Magnetic moments of Ag4MnSeO6 (C2/c)

The starting structure is that of Ag4CuTeO6 (C2/c), with Cu replaced by Mn, and Te replaced by Se.

VASP relaxed the atoms and the lattice in PBE+U, with PBE PAW potentials (O, Mn_pv, Se, Ag), a 520 eV cutoff, Gaussian smearing of 0.05 eV, U = 3.9 eV on Mn d and 3×3×5 k-points along the computed cell's own vectors. r2SCAN was run once at that geometry, with no U, from the same starting spins. The spins are collinear and spin–orbit coupling is left out, so no moment has an orbital part. An atom's moment is the part within a sphere round it, so the atoms' moments needn't add up to the cell's. In a test, such moments on V to Ni lay typically 0.2 to 0.4 μB from measured ordered moments. In a test, a search of spin orders like the one below ended with antiparallel spins for three in four known antiferromagnets, and with parallel ones for seven in eight ferromagnets.

Computing times, on virtual CPUs of a shared server
Method | k-points | Work | Runs | Total CPU time
PBE+U (VASP) | 3×3×5 | 1 cell of 24 atoms, relaxed | 7 | 3.1 h
r2SCAN (VASP) | 3×3×5 | 1 cell of 24 atoms, fixed geometry | 1 | 61 min
A total includes any relaxation, mostly from another method's geometry, and further runs for band edges, spin states, other properties or references, whose cells and meshes can differ.

The atoms moved far, or the cell changed much in shape, as it relaxed. So its bonds may not be those of the starting structure. The PBE+U formation energy is against the pure elements, each relaxed by the same method but with no U on Mn. It includes the fitted corrections of Wang et al. (2021) that the Materials Project uses: −0.687 eV for each O and −1.668 eV for each Mn. In a test on known compounds, such values lay typically 0.05 eV per atom from measured enthalpies, and over 0.18 in one case of ten. It doesn't show whether the crystal is stable against other compounds.

Net spin moment of the 24-atom cell: PBE+U gives 0.00 μB, r2SCAN gives 0.00 μB
Formation energy: PBE+U gives −0.838 eV/atom
Volume: PBE+U gives 13.49 Å³ per atom

In PBE+U the state given has antiparallel spins that cancel, and a gap at the computed k-points. Its spins started with sizes of 5 μB on Mn. The crystal was first relaxed from a start with parallel spins, and one other pattern of signs was then tried at that geometry. That lay 13 meV per atom of Mn below the first state, so it was relaxed in its turn and is the one given. The first had parallel spins, with a net moment of 8.00 μB for this cell. An order that wasn't tried may lie lower. The relaxation kept the symmetry of the atoms and their starting spins. Any distortions of under 0.02 Å were then averaged out.

The crystal is monoclinic (C2/c). Its 24-atom cell in extended XYZ format, in Å:
24
Lattice="5.6082 -5.7386 -0.3788 5.6082 5.7386 -0.3788 -1.3358 0 5.1189" pbc="T T T"
O 5.871 -2.255 3.078
O 6.539 2.255 0.519
O 8.993 0.747 3.5
O 4.009 2.255 1.283
O 3.341 -2.255 3.842
O 5.79 3.632 2.674
O 6.458 -3.632 0.114
O 3.422 3.632 4.247
O 0.219 0.747 3.421
O 9.661 -0.747 0.941
O 4.09 -3.632 1.687
O 0.887 -0.747 0.861
Mn 5.274 -4.975 0.901
Mn 4.606 4.975 3.46
Se 5.274 3.465 0.901
Se 4.606 -3.465 3.46
Ag 5.274 -0.972 0.901
Ag 2.041 0.759 4.774
Ag 4.606 0.972 3.46
Ag 2.709 -0.759 2.215
Ag 7.171 0.759 2.147
Ag 7.839 -0.759 -0.413
Ag 2.136 2.869 2.37
Ag 2.804 -2.869 -0.189

Spin moments in μB, in the same order of atoms:
PBE+U: 0.01 −0.01 0.07 −0.01 0.01 0.04 −0.04 0.04 0.07 −0.07 −0.04 −0.07 3.86 −3.86 −0.01 0.01 0.00 0.00 0.00 0.00 0.00 0.00 0.00 0.00
r2SCAN: 0.01 −0.01 0.07 −0.01 0.01 0.02 −0.02 0.02 0.07 −0.07 −0.02 −0.07 3.68 −3.68 −0.01 0.01 0.00 0.00 0.00 0.00 0.00 0.00 0.00 0.00